Relaxed structures: TiC

In TiC, every Ti atom was replaced by Zr, Sn, Hf or Ta. Each began in the structure of TiC, and the atoms and the lattice relaxed within its symmetry.

ZrC (F-43m), held on the lattice of TiC, relaxed in PBEsol:
{"group": "F-43m", "cell": {"a": 4.685}, "sites": [["C", "4a", 0, 0, 0], ["Zr", "4c", 0.25, 0.25, 0.25]]}
